Relaxed structures: Mn2AuAl

Films of Mn2AuAl with (110) faces were cut to different thicknesses. Each has the bulk's composition, and bare surfaces. Indices refer to the conventional cell of the ordered crystal (Pmmm). On the tetragonal axes of the simpler crystal in which Al and Au aren't told apart, (110) is of the type {101}. The in-plane lattice was held at the bulk's, and all atoms relaxed.

The (110) surface of Mn2AuAl (Pmmm), 4.5 Å film, spin-polarized, relaxed in PBEsol (VASP):
8
Lattice="5.4212 0 0 0 4.6439 0 0 0 15.2383" pbc="T T F"
Al 2.711 2.937 6.385
Au 0 2.972 6.424
Mn 1.406 0.63 6.533
Mn 4.015 0.63 6.533
Mn 1.406 3.544 8.705
Mn 4.015 3.544 8.705
Au 0 1.202 8.814
Al 2.711 1.237 8.853

The (110) surface of Mn2AuAl (Pmmm), 6.7 Å film, spin-polarized, relaxed in PBEsol (VASP):
12
Lattice="5.4212 0 0 0 4.6439 0 0 0 17.4766" pbc="T T F"
Al 2.711 2.936 6.418
Mn 1.399 0.607 6.507
Mn 4.022 0.607 6.507
Au 0 2.969 6.454
Au 0 1.235 8.738
Al 2.711 1.235 8.738
Mn 1.421 3.557 8.738
Mn 4 3.557 8.738
Mn 1.399 1.863 10.969
Mn 4.022 1.863 10.969
Au 0 4.144 11.022
Al 2.711 4.177 11.059

The (110) surface of Mn2AuAl (Pmmm), 9.0 Å film, spin-polarized, relaxed in PBEsol (VASP):
16
Lattice="5.4212 0 0 0 4.6439 0 0 0 19.715" pbc="T T F"
Au 0 2.986 6.436
Al 2.711 2.954 6.413
Mn 1.404 0.629 6.511
Mn 4.017 0.629 6.511
Au 0 1.25 8.747
Mn 1.414 3.571 8.718
Mn 4.007 3.571 8.718
Al 2.711 1.269 8.759
Mn 1.414 1.837 10.997
Mn 4.007 1.837 10.997
Al 2.711 4.139 10.956
Au 0 4.159 10.968
Mn 1.404 0.136 13.204
Mn 4.017 0.136 13.204
Au 0 2.422 13.279
Al 2.711 2.454 13.301
